HgMnBr6 (C2/m)

This crystal was modelled from HgTcF6 (C2/m) by replacing Tc by Mn, then replacing F by Br.

We optimised the atoms and lattice with plane-wave r2SCAN+rVV10 in VASP, keeping the symmetry. We then ran the hybrid HSE06 (VASP) on the result. For comparison we relaxed it with rev-vdW-DF2 (VASP).

Computing times, on virtual CPUs of a shared Intel Xeon server
Method | k-points | One run
r2SCAN+rVV10 (VASP) | 5×5×4 | not given
rev-vdW-DF2 (VASP) | 5×5×4 | not given
LAK (VASP) | 5×5×4 | not given
SCAN+rVV10 (VASP) | 5×5×4 | not given
B3PW91 (VASP) | 3×3×2 | not given
HSE06 (VASP) | 3×3×2 | not given
PBEsol+DMFT (w2dynamics) | 6×6×6 | 13 min on 8 CPUs
One run is the wall time to compute the 8-atom cell from scratch, at fixed geometry with those k-points, plus any analysis of its bands, orbitals and charges, which differs between methods. DMFT's k-points and times are for primitive cells, which can have fewer atoms, and one run covers its bands and all the iterations of its loop.

A machine-learned potential finds that this structure, once disturbed, distorts and gains at least 23 meV per atom. Spin-orbit coupling is left out of the properties listed below, though the crystal holds Hg. The formation energy's elemental references include the Br2 molecule and antiferromagnetic fcc Mn. The spins were started parallel, and another order may lie lower.

The crystal is monoclinic (C2/m). Its primitive cell in extended XYZ format, in Å:
8
Lattice="0.9387 -5.4808 3.2197 0.9387 5.4808 3.2197 -6.5225 0 -0.4753" pbc="T T T"
Br -0.487 0 4.555
Br -4.158 0 1.409
Br -1.197 -1.792 1.678
Br -3.448 1.792 4.286
Br -3.448 -1.792 4.286
Br -1.197 1.792 1.678
Mn -2.323 0 2.982
Hg 0 0 0

Mn has 6 Br at 2.42 to 2.49 Å; Hg has 6 Br at 2.73 to 3.02 Å.

Property | Method and value
Band gap (eV) | r2SCAN+rVV10 gives 0.20, HSE06 gives 0.55, rev-vdW-DF2 gives 0.11
Formation energy (eV/atom) | r2SCAN+rVV10 gives −0.808, rev-vdW-DF2 gives −0.682
Spin moment per atom (μB) | r2SCAN+rVV10 gives 0.38, HSE06 gives 0.38, rev-vdW-DF2 gives 0.37
Volume per atom (Å³) | r2SCAN+rVV10 gives 28.16, rev-vdW-DF2 gives 28.17

The r2SCAN+rVV10 gap is so narrow that the bands may be crossed or inverted. The hybrid B3PW91 in the program VASP disagrees on the band gap, giving 1.03 eV. Dynamical mean-field theory (PBEsol+DMFT in w2dynamics; U = 6.8 eV and J = 0.76 eV on Mn d; a static U of 3 eV on Br p) describes the paramagnet at 600 K. Such results depend on U and J, and a gap is typically 0.6 eV off. The paramagnet is an insulator, whose states are 2% Mn d just below the gap and 35% just above. It has a gap of about 0.5 eV and unscreened d moments of up to 3.4 μB.